Relaxed structures: WMoRh6

In WMoRh6, every Mo atom was replaced by Ti, V or Ta. Each began in the structure of WMoRh6, and the atoms and the lattice relaxed within its symmetry.

WMoRh6 (P-6m2), relaxed in r2SCAN:
{"group": "P-6m2", "cell": {"a": 5.463, "c": 4.34}, "sites": [["Mo", "1b", 0, 0, 0.5], ["Rh", "3j", 0.1661, 0.3322, 0], ["Rh", "3k", 0.0002, 0.5001, 0.5], ["W", "1e", "2/3", "1/3", 0]]}

WMoRh6 (P-6m2), relaxed in PBEsol:
{"group": "P-6m2", "cell": {"a": 5.435, "c": 4.323}, "sites": [["Mo", "1b", 0, 0, 0.5], ["Rh", "3j", 0.1663, 0.3326, 0], ["Rh", "3k", 0.0006, 0.5003, 0.5], ["W", "1e", "2/3", "1/3", 0]]}

WMoRh6 (P-6m2), relaxed in r2SCAN+SOC:
{"group": "P-6m2", "cell": {"a": 5.464, "c": 4.339}, "sites": [["Mo", "1b", 0, 0, 0.5], ["Rh", "3j", 0.1661, 0.3322, 0], ["Rh", "3k", 0.0002, 0.5001, 0.5], ["W", "1e", "2/3", "1/3", 0]]}

WTiRh6 (P-6m2), relaxed in PBEsol:
{"group": "P-6m2", "cell": {"a": 5.415, "c": 4.341}, "sites": [["Rh", "3j", 0.1683, 0.3366, 0], ["Rh", "3k", 0.0015, 0.5008, 0.5], ["Ti", "1b", 0, 0, 0.5], ["W", "1e", "2/3", "1/3", 0]]}

WTiRh6 (P-6m2), relaxed in r2SCAN+SOC:
{"group": "P-6m2", "cell": {"a": 5.444, "c": 4.36}, "sites": [["Rh", "3j", 0.1683, 0.3367, 0], ["Rh", "3k", 0.001, 0.5005, 0.5], ["Ti", "1b", 0, 0, 0.5], ["W", "1e", "2/3", "1/3", 0]]}

WVRh6 (P-6m2), relaxed in r2SCAN+SOC:
{"group": "P-6m2", "cell": {"a": 5.427, "c": 4.311}, "sites": [["Rh", "3j", 0.1655, 0.331, 0], ["Rh", "3k", 0.0009, 0.5004, 0.5], ["V", "1b", 0, 0, 0.5], ["W", "1e", "2/3", "1/3", 0]]}

WTaRh6 (P-6m2), relaxed in PBEsol:
{"group": "P-6m2", "cell": {"a": 5.454, "c": 4.357}, "sites": [["Rh", "3j", 0.1693, 0.3386, 0], ["Rh", "3k", 0.0003, 0.5001, 0.5], ["Ta", "1b", 0, 0, 0.5], ["W", "1e", "2/3", "1/3", 0]]}

WTaRh6 (P-6m2), relaxed in r2SCAN+SOC:
{"group": "P-6m2", "cell": {"a": 5.48, "c": 4.373}, "sites": [["Rh", "3j", 0.1691, 0.3382, 0], ["Rh", "3k", 0.5001, 0.0002, 0.5], ["Ta", "1b", 0, 0, 0.5], ["W", "1e", "2/3", "1/3", 0]]}
